RhCu5 (Amm2)

This crystal was modelled from RhCu5 (C2/m) by relaxing it anew from a structure of space group Amm2.

r2SCAN: meta-GGA DFT (VASP), gave the structure
PET-OMat-S: machine-learned potential, relaxed for itself

Computing times, on virtual CPUs of a shared Intel Xeon server
Method | k-points | One run
r2SCAN (VASP) | 14×9×14 | not given
r2SCAN (GPAW) | 14×9×14 | 10 min on 8 CPUs
TM (VASP) | 14×9×14 | not given
LAK (VASP) | 14×9×14 | not given
PET-OMat-S | n/a | under 1 s on 1 CPU
One run is the wall time to compute the 6-atom cell from scratch, at fixed geometry with those k-points, plus any analysis of its bands, orbitals and charges, which differs between methods.

The density of states is a broadened average over interpolated bands, and can be 20% or more from the value at the Fermi level itself.

Orthorhombic, Amm2 (No. 38), with a = 4.210 Å, b = 2.608 Å, c = 13.123 Å
Cu 2a (0, 0, 0.6704), 2a (0, 0, 0.3309), 2b (1/2, 0, 0.7838), 2b (1/2, 0, 0.4495), 2b (1/2, 0, 0.1193)
Rh 2a (0, 0, 0.9997)

Property | Method and value
Formation energy (eV/atom) | r2SCAN gives 0.038, PET-OMat-S gives 0.035
Volume per atom (Å³) | r2SCAN gives 12.01, PET-OMat-S gives 12.31
Bulk modulus (GPa) | PET-OMat-S gives 158
Density of states at E_F (states/eV per atom) | r2SCAN gives 0.58

It has no band gap in r2SCAN, and the states at the Fermi level are mainly Rh d and Cu d.

At 0 K, PET-OMat-S finds no imaginary vibration in a supercell of 48 atoms. In r2SCAN another structure, of space group C2/m, lies 23 meV/atom lower.